Relaxed structures: V7Cr

In V7Cr, one Cr atom in 4 was replaced by Ni or Nb. All runs used one cell of 32 atoms, in which the atoms and the lattice relaxed.

V7Cr (I4/mmm), relaxed in HSE12:
{"group": "I4/mmm", "cell": {"a": 4.166, "c": 11.715}, "sites": [["Cr", "2b", 0, 0, 0.5], ["V", "2a", 0, 0, 0], ["V", "4e", 0, 0, 0.2449], ["V", "8g", 0, 0.5, 0.1207]]}

Ni substituting for Cr in V7Cr (I4/mmm), 1 in 4, relaxed in r2SCAN:
{"group": "I4/mmm", "cell": {"a": 5.917, "c": 23.652}, "sites": [["Cr", "2b", 0, 0, 0.5], ["Cr", "4d", 0, 0.5, 0.25], ["Ni", "2a", 0, 0, 0], ["V", "4c", 0, 0.5, 0], ["V", "4e", 0, 0, 0.1255], ["V", "4e", 0, 0, 0.2504], ["V", "4e", 0, 0, 0.3739], ["V", "8g", 0, 0.5, 0.1233], ["V", "16m", 0.2456, 0.2456, 0.4382], ["V", "16m", 0.2494, 0.2494, 0.1887]]}

Ni substituting for Cr in V7Cr (I4/mmm), 1 in 4, relaxed in PBEsol:
{"group": "I4/mmm", "cell": {"a": 5.871, "c": 23.478}, "sites": [["Cr", "2b", 0, 0, 0.5], ["Cr", "4d", 0, 0.5, 0.25], ["Ni", "2a", 0, 0, 0], ["V", "4c", 0, 0.5, 0], ["V", "4e", 0, 0, 0.1252], ["V", "4e", 0, 0, 0.2505], ["V", "4e", 0, 0, 0.3738], ["V", "8g", 0, 0.5, 0.1236], ["V", "16m", 0.2459, 0.2459, 0.438], ["V", "16m", 0.2494, 0.2494, 0.1885]]}

Ni substituting for Cr in V7Cr (I4/mmm), 1 in 4, relaxed in HSE06:
{"group": "I4/mmm", "cell": {"a": 5.893, "c": 23.467}, "sites": [["Cr", "2b", 0, 0, 0.5], ["Cr", "4d", 0, 0.5, 0.25], ["Ni", "2a", 0, 0, 0], ["V", "4c", 0, 0.5, 0], ["V", "4e", 0, 0, 0.1276], ["V", "4e", 0, 0, 0.2514], ["V", "4e", 0, 0, 0.3731], ["V", "8g", 0, 0.5, 0.1221], ["V", "16m", 0.2439, 0.2439, 0.438], ["V", "16m", 0.2489, 0.2489, 0.1893]]}

Ni substituting for Cr in V7Cr (I4/mmm), 1 in 4, relaxed in HSE12:
{"group": "I4/mmm", "cell": {"a": 5.887, "c": 23.417}, "sites": [["Cr", "2b", 0, 0, 0.5], ["Cr", "4d", 0, 0.5, 0.25], ["Ni", "2a", 0, 0, 0], ["V", "4c", 0, 0.5, 0], ["V", "4e", 0, 0, 0.1288], ["V", "4e", 0, 0, 0.2514], ["V", "4e", 0, 0, 0.3724], ["V", "8g", 0, 0.5, 0.122], ["V", "16m", 0.2435, 0.2435, 0.4378], ["V", "16m", 0.2484, 0.2484, 0.1898]]}

Nb substituting for Cr in V7Cr (I4/mmm), 1 in 4, relaxed in r2SCAN:
{"group": "I4/mmm", "cell": {"a": 5.963, "c": 23.772}, "sites": [["Cr", "2b", 0, 0, 0.5], ["Cr", "4d", 0, 0.5, 0.25], ["Nb", "2a", 0, 0, 0], ["V", "4c", 0, 0.5, 0], ["V", "4e", 0, 0, 0.1277], ["V", "4e", 0, 0, 0.2494], ["V", "4e", 0, 0, 0.3732], ["V", "8g", 0, 0.5, 0.125], ["V", "16m", 0.2426, 0.2426, 0.4365], ["V", "16m", 0.2497, 0.2497, 0.1896]]}

Nb substituting for Cr in V7Cr (I4/mmm), 1 in 4, relaxed in PBEsol:
{"group": "I4/mmm", "cell": {"a": 5.914, "c": 23.604}, "sites": [["Cr", "2b", 0, 0, 0.5], ["Cr", "4d", 0, 0.5, 0.25], ["Nb", "2a", 0, 0, 0], ["V", "4c", 0, 0.5, 0], ["V", "4e", 0, 0, 0.1275], ["V", "4e", 0, 0, 0.2497], ["V", "4e", 0, 0, 0.3736], ["V", "8g", 0, 0.5, 0.1252], ["V", "16m", 0.2433, 0.2433, 0.4365], ["V", "16m", 0.2497, 0.2497, 0.1894]]}

Nb substituting for Cr in V7Cr (I4/mmm), 1 in 4, relaxed in HSE06:
{"group": "I4/mmm", "cell": {"a": 5.951, "c": 23.529}, "sites": [["Cr", "2b", 0, 0, 0.5], ["Cr", "4d", 0, 0.5, 0.25], ["Nb", "2a", 0, 0, 0], ["V", "4c", 0, 0.5, 0], ["V", "4e", 0, 0, 0.129], ["V", "4e", 0, 0, 0.2435], ["V", "4e", 0, 0, 0.3721], ["V", "8g", 0, 0.5, 0.1238], ["V", "16m", 0.24, 0.24, 0.4362], ["V", "16m", 0.2496, 0.2496, 0.1901]]}
